Crystal record: PtPd2Si2 (P4/mbm)

PtPd2Si2 was derived from PtNi2Si2 (P4/mbm) by replacing Ni by Pd.

How was it computed?
Our DFT code relaxed the cell in r2SCAN, with our DFT code's soft PAW datasets, plane waves to 500 eV, Gaussian smearing of 0.1 eV. A copy was also relaxed with PBEsol (our DFT code) and the machine-learned potential MACE-MPA-0.

Computing times, on virtual CPUs of a shared Intel Xeon server
Method | k-points | One run
r2SCAN (our DFT code) | 5×5×12 | 93 s on 1 CPU
PBEsol (our DFT code) | 5×5×12 | 60 s on 1 CPU
OFR2 (VASP) | 5×5×12 | not given
r2SCAN+rVV10 (VASP) | 5×5×12 | not given
HSE06 (our DFT code) | 5×5×11 | 82 s on 6 CPUs
HSEsol+SOC (our DFT code) | 5×5×11 | 5.1 min on 16 CPUs
MACE-MPA-0 | n/a | under 1 s on 1 CPU
One run is the wall time to compute the 10-atom cell from scratch, at fixed geometry with those k-points, plus any analysis of its bands, orbitals and charges, which differs between methods.

The density of states is a broadened average over interpolated bands, and can be 20% or more from the value at the Fermi level itself.

Where are the atoms?
The crystal is tetragonal (P4/mbm). Its primitive cell in JSON:
{"lattice_angstrom": [[6.377, 0.0, 0.0], [0.0, 6.377, 0.0], [0.0, 0.0, 3.5178]], "species": ["Si", "Si", "Si", "Si", "Pd", "Pd", "Pd", "Pd", "Pt", "Pt"], "fractional": [[0.3602, 0.8602, 0.5], [0.6398, 0.1398, 0.5], [0.1398, 0.3602, 0.5], [0.8602, 0.6398, 0.5], [0.1534, 0.6534, 0.0], [0.8466, 0.3466, 0.0], [0.3466, 0.1534, 0.0], [0.6534, 0.8466, 0.0], [0.0, 0.0, 0.5], [0.5, 0.5, 0.5]]}

What is known of its stability?
At 0 K, PBEsol finds an imaginary vibration in a supercell of 200 atoms, which may only come from too few k-points.

What does the calculation predict?
Property | r2SCAN | PBEsol | MACE-MPA-0
Formation energy (eV/atom) | −0.510 | −0.577 | −0.472
Volume per atom (Å³) | 14.31 | 14.07 | 14.82
Bulk modulus (GPa) | n/a | 200 | 169
Density of states at E_F (states/eV per atom) | 0.17 | 0.17 | n/a

It has no band gap in r2SCAN. It has none in HSE06 or HSEsol+SOC either.